Relaxed structures: MgZn4Te5

In MgZn4Te5, one Te atom in 25 (site 1 of 3) was replaced by Se or Sb. All runs used one cell of 50 atoms, in which the atoms and the lattice relaxed.

MgZn4Te5 (I-4m2), relaxed in r2SCAN+D3(BJ)-ATM:
{"group": "I-4m2", "cell": {"a": 4.341, "c": 30.936}, "sites": [["Mg", "2b", 0, 0, 0.5], ["Te", "2d", 0, 0.5, 0.75], ["Te", "4f", 0, 0.5, 0.1526], ["Te", "4f", 0, 0.5, 0.5551], ["Zn", "4e", 0, 0, 0.1039], ["Zn", "4e", 0, 0, 0.2987]]}

MgZn4Te5 (I-4m2), relaxed in HSE06:
{"group": "I-4m2", "cell": {"a": 4.381, "c": 31.178}, "sites": [["Mg", "2b", 0, 0, 0.5], ["Te", "2d", 0, 0.5, 0.75], ["Te", "4f", 0, 0.5, 0.1523], ["Te", "4f", 0, 0.5, 0.5546], ["Zn", "4e", 0, 0, 0.1035], ["Zn", "4e", 0, 0, 0.2988]]}

Se substituting for Te (site 1 of 3) in MgZn4Te5 (I-4m2), 1 in 25, relaxed in r2SCAN:
{"group": "I-4", "cell": {"a": 9.725, "c": 30.989}, "sites": [["Mg", "2c", 0, 0.5, 0.25], ["Mg", "8g", 0.1003, 0.2002, 0.7499], ["Se", "2a", 0, 0, 0], ["Te", "4e", 0, 0, 0.195], ["Te", "4e", 0, 0, 0.4029], ["Te", "8g", 0.0987, 0.7001, 0.3055], ["Te", "8g", 0.0989, 0.7024, 0.9037], ["Te", "8g", 0.099, 0.7027, 0.0964], ["Te", "8g", 0.0993, 0.699, 0.6945], ["Te", "8g", 0.1038, 0.6991, 0.5], ["Zn", "4f", 0, 0.5, 0.0487], ["Zn", "4f", 0, 0.5, 0.6447], ["Zn", "8g", 0.095, 0.1896, 0.954], ["Zn", "8g", 0.0983, 0.201, 0.5485], ["Zn", "8g", 0.1004, 0.2003, 0.1459], ["Zn", "8g", 0.102, 0.2004, 0.3546]]}

Se substituting for Te (site 1 of 3) in MgZn4Te5 (I-4m2), 1 in 25, relaxed in PBEsol:
{"group": "I-4", "cell": {"a": 9.648, "c": 30.821}, "sites": [["Mg", "2c", 0, 0.5, 0.25], ["Mg", "8g", 0.1003, 0.2002, 0.7499], ["Se", "2a", 0, 0, 0], ["Te", "4e", 0, 0, 0.1944], ["Te", "4e", 0, 0, 0.4031], ["Te", "8g", 0.0985, 0.7002, 0.306], ["Te", "8g", 0.0989, 0.7025, 0.9039], ["Te", "8g", 0.0991, 0.7028, 0.0962], ["Te", "8g", 0.0992, 0.6989, 0.6939], ["Te", "8g", 0.1038, 0.699, 0.5], ["Zn", "4f", 0, 0.5, 0.0486], ["Zn", "4f", 0, 0.5, 0.6444], ["Zn", "8g", 0.095, 0.1896, 0.9541], ["Zn", "8g", 0.0983, 0.2011, 0.5484], ["Zn", "8g", 0.1004, 0.2004, 0.1457], ["Zn", "8g", 0.1021, 0.2004, 0.355]]}

Se substituting for Te (site 1 of 3) in MgZn4Te5 (I-4m2), 1 in 25, relaxed in HSE06:
{"group": "I-4", "cell": {"a": 9.768, "c": 31.093}, "sites": [["Mg", "2c", 0, 0.5, 0.25], ["Mg", "8g", 0.1002, 0.2002, 0.7499], ["Se", "2a", 0, 0, 0], ["Te", "4e", 0, 0, 0.1954], ["Te", "4e", 0, 0, 0.4027], ["Te", "8g", 0.0988, 0.7001, 0.305], ["Te", "8g", 0.0989, 0.7024, 0.9034], ["Te", "8g", 0.0991, 0.7026, 0.0967], ["Te", "8g", 0.0994, 0.699, 0.695], ["Te", "8g", 0.1038, 0.6991, 0.5], ["Zn", "4f", 0, 0.5, 0.0488], ["Zn", "4f", 0, 0.5, 0.6452], ["Zn", "8g", 0.095, 0.1897, 0.9539], ["Zn", "8g", 0.0984, 0.201, 0.5487], ["Zn", "8g", 0.1004, 0.2003, 0.1463], ["Zn", "8g", 0.1019, 0.2004, 0.3542]]}

Sb substituting for Te (site 1 of 3) in MgZn4Te5 (I-4m2), 1 in 25, relaxed in r2SCAN:
{"group": "I-4", "cell": {"a": 9.743, "c": 31.108}, "sites": [["Mg", "2c", 0, 0.5, 0.25], ["Mg", "8g", 0.0996, 0.1995, 0.7502], ["Sb", "2a", 0, 0, 0], ["Te", "4e", 0, 0, 0.1945], ["Te", "4e", 0, 0, 0.4027], ["Te", "8g", 0.0994, 0.6996, 0.5004], ["Te", "8g", 0.0995, 0.6993, 0.9025], ["Te", "8g", 0.1002, 0.7004, 0.695], ["Te", "8g", 0.1005, 0.7001, 0.305], ["Te", "8g", 0.101, 0.6998, 0.0974], ["Zn", "4f", 0, 0.5, 0.0488], ["Zn", "4f", 0, 0.5, 0.6463], ["Zn", "8g", 0.0971, 0.1945, 0.9525], ["Zn", "8g", 0.0994, 0.2002, 0.3538], ["Zn", "8g", 0.1001, 0.2005, 0.1456], ["Zn", "8g", 0.1015, 0.2, 0.5486]]}

Sb substituting for Te (site 1 of 3) in MgZn4Te5 (I-4m2), 1 in 25, relaxed in PBEsol:
{"group": "I-4", "cell": {"a": 9.664, "c": 30.944}, "sites": [["Mg", "2c", 0, 0.5, 0.25], ["Mg", "8g", 0.0996, 0.1994, 0.7502], ["Sb", "2a", 0, 0, 0], ["Te", "4e", 0, 0, 0.1939], ["Te", "4e", 0, 0, 0.403], ["Te", "8g", 0.0993, 0.6992, 0.9028], ["Te", "8g", 0.0994, 0.6995, 0.5004], ["Te", "8g", 0.1002, 0.7005, 0.6944], ["Te", "8g", 0.1007, 0.7, 0.3056], ["Te", "8g", 0.1012, 0.6999, 0.0971], ["Zn", "4f", 0, 0.5, 0.0488], ["Zn", "4f", 0, 0.5, 0.6461], ["Zn", "8g", 0.0973, 0.1949, 0.9526], ["Zn", "8g", 0.0992, 0.2002, 0.3541], ["Zn", "8g", 0.1001, 0.2004, 0.1452], ["Zn", "8g", 0.1016, 0.2, 0.5484]]}

Sb substituting for Te (site 1 of 3) in MgZn4Te5 (I-4m2), 1 in 25, relaxed in r2SCAN+D3(BJ)-ATM:
{"group": "I-4", "cell": {"a": 9.694, "c": 30.97}, "sites": [["Mg", "2c", 0, 0.5, 0.25], ["Mg", "8g", 0.0996, 0.1995, 0.7502], ["Sb", "2a", 0, 0, 0], ["Te", "4e", 0, 0, 0.1945], ["Te", "4e", 0, 0, 0.4027], ["Te", "8g", 0.0994, 0.6996, 0.5004], ["Te", "8g", 0.0994, 0.6993, 0.9026], ["Te", "8g", 0.1002, 0.7004, 0.695], ["Te", "8g", 0.1006, 0.7001, 0.305], ["Te", "8g", 0.1011, 0.6998, 0.0974], ["Zn", "4f", 0, 0.5, 0.0488], ["Zn", "4f", 0, 0.5, 0.6463], ["Zn", "8g", 0.0972, 0.1947, 0.9525], ["Zn", "8g", 0.0994, 0.2002, 0.3538], ["Zn", "8g", 0.1, 0.2004, 0.1456], ["Zn", "8g", 0.1016, 0.2, 0.5486]]}

Sb substituting for Te (site 1 of 3) in MgZn4Te5 (I-4m2), 1 in 25, relaxed in HSE06:
{"group": "I-4", "cell": {"a": 9.797, "c": 31.166}, "sites": [["Mg", "2c", 0, 0.5, 0.25], ["Mg", "8g", 0.0997, 0.1996, 0.7501], ["Sb", "2a", 0, 0, 0], ["Te", "4e", 0, 0, 0.1951], ["Te", "4e", 0, 0, 0.4024], ["Te", "8g", 0.0987, 0.6998, 0.5003], ["Te", "8g", 0.0996, 0.6995, 0.9024], ["Te", "8g", 0.1001, 0.7002, 0.6954], ["Te", "8g", 0.1005, 0.7, 0.3046], ["Te", "8g", 0.1009, 0.7, 0.0976], ["Zn", "4f", 0, 0.5, 0.049], ["Zn", "4f", 0, 0.5, 0.6466], ["Zn", "8g", 0.0978, 0.1958, 0.9526], ["Zn", "8g", 0.0996, 0.2002, 0.3534], ["Zn", "8g", 0.0999, 0.2002, 0.1461], ["Zn", "8g", 0.1017, 0.1997, 0.5488]]}
